Relaxed structures: TaTi4C5

Biaxial strain was applied to TaTi4C5 in the (0001) plane. Positive strain is tensile. Indices refer to the conventional cell of the ordered crystal (R-3m). On the cubic axes of the simpler crystal in which Ti and Ta aren't told apart, (0001) is of the type {111}. The atoms and the rest of the lattice relaxed, so that the only stress is the imposed one.

TaTi4C5 (R-3m), -1.5% biaxial strain in the (0001) plane, relaxed in PBEsol (VASP):
{"group": "R-3m", "cell": {"a": 3.02, "c": 37.699}, "sites": [["C", "3b", 0, 0, 0.5], ["C", "6c", 0, 0, 0.1006], ["C", "6c", 0, 0, 0.2987], ["Ta", "3a", 0, 0, 0], ["Ti", "6c", 0, 0, 0.1995], ["Ti", "6c", 0, 0, 0.4015]]}

TaTi4C5 (R-3m), -0.75% biaxial strain in the (0001) plane, relaxed in PBEsol (VASP):
{"group": "R-3m", "cell": {"a": 3.043, "c": 37.534}, "sites": [["C", "3b", 0, 0, 0.5], ["C", "6c", 0, 0, 0.1006], ["C", "6c", 0, 0, 0.2988], ["Ta", "3a", 0, 0, 0], ["Ti", "6c", 0, 0, 0.1995], ["Ti", "6c", 0, 0, 0.4016]]}

TaTi4C5 (R-3m), +0.75% biaxial strain in the (0001) plane, relaxed in PBEsol (VASP):
{"group": "R-3m", "cell": {"a": 3.089, "c": 37.207}, "sites": [["C", "3b", 0, 0, 0.5], ["C", "6c", 0, 0, 0.1006], ["C", "6c", 0, 0, 0.299], ["Ta", "3a", 0, 0, 0], ["Ti", "6c", 0, 0, 0.1994], ["Ti", "6c", 0, 0, 0.4017]]}

TaTi4C5 (R-3m), +1.5% biaxial strain in the (0001) plane, relaxed in PBEsol (VASP):
{"group": "R-3m", "cell": {"a": 3.112, "c": 37.045}, "sites": [["C", "3b", 0, 0, 0.5], ["C", "6c", 0, 0, 0.1006], ["C", "6c", 0, 0, 0.299], ["Ta", "3a", 0, 0, 0], ["Ti", "6c", 0, 0, 0.1994], ["Ti", "6c", 0, 0, 0.4017]]}

TaTi4C5 (R-3m), +1.5% biaxial strain in the (0001) plane, relaxed in r2SCAN+rVV10 (VASP):
{"group": "R-3m", "cell": {"a": 3.131, "c": 37.361}, "sites": [["C", "3b", 0, 0, 0.5], ["C", "6c", 0, 0, 0.1004], ["C", "6c", 0, 0, 0.2993], ["Ta", "3a", 0, 0, 0], ["Ti", "6c", 0, 0, 0.1994], ["Ti", "6c", 0, 0, 0.4017]]}

TaTi4C5 (R-3m), +1.5% biaxial strain in the (0001) plane, other dimensions held, relaxed in PBEsol (VASP):
{"group": "R-3m", "cell": {"a": 3.112, "c": 37.37}, "sites": [["C", "3b", 0, 0, 0.5], ["C", "6c", 0, 0, 0.1005], ["C", "6c", 0, 0, 0.2991], ["Ta", "3a", 0, 0, 0], ["Ti", "6c", 0, 0, 0.1994], ["Ti", "6c", 0, 0, 0.4016]]}
